Computed properties of ScMnNi2P2 (Pmc21)

The starting structure is that of MnNiP (Pnma), with 1/2 of the Mn replaced by Sc in one ordered arrangement.

Method
The geometry is from PBEsol (420 eV cutoff) under symmetry constraints. Single-point runs followed with r2SCAN. Values from the machine-learned potential PET-OMat-S follow a separate relaxation.

Computing times, on virtual CPUs of a shared Intel Xeon (Granite Rapids) server
Method | k-points | One run
PBEsol | 9×5×6 | 79 s on 16 CPUs
r2SCAN | 9×5×6 | 3.2 min on 4 CPUs
PET-OMat-S | n/a | under 1 s on 1 CPU
One run is the wall time to compute the 12-atom cell from scratch, at fixed geometry with those k-points, plus any analysis of its bands, orbitals and charges, which differs between methods.

The density of states is a broadened average over interpolated bands, and can be 20% or more from the value at the Fermi level itself. The formation energy's elemental references include antiferromagnetic fcc Mn and orthorhombic P. Bulk ScMnNi2P2 was computed with parallel spins. At its relaxed geometry under PBEsol, the lower of two antiparallel starts ends within 15 meV per magnetic atom, so the true order is left open.

Structure
The crystal is orthorhombic (Pmc21). Its primitive cell in fractional coordinates:
a, b, c = 3.582, 6.851, 6.079 Å; α, β, γ = 90°, 90°, 90°
P 0.5 0.3846 0.2293
P 0.5 0.6154 0.7293
P 0 0.1379 0.7669
P 0 0.8621 0.2669
Sc 0.5 0.9225 0.9738
Sc 0.5 0.0775 0.4738
Mn 0 0.5729 0.0226
Mn 0 0.4271 0.5226
Ni 0.5 0.3181 0.8624
Ni 0.5 0.6819 0.3624
Ni 0 0.195 0.145
Ni 0 0.805 0.645

Properties
Property | Method and value
Formation energy (eV/atom) | PBEsol gives −0.905, PET-OMat-S gives −0.840
Spin moment per atom (μB) | PBEsol gives 0.57, r2SCAN gives 0.66
Volume per atom (Å³) | PBEsol gives 12.43, PET-OMat-S gives 12.92
Bulk modulus (GPa) | PET-OMat-S gives 124
Density of states within 0.4 eV of E_F (states/eV per atom) | PBEsol gives 0.55, r2SCAN gives 0.36

It has no band gap in PBEsol, and the states at the Fermi level are mainly Mn d and Ni d.

Stability
At 0 K, PET-OMat-S finds no imaginary vibration in a supercell of 24 atoms.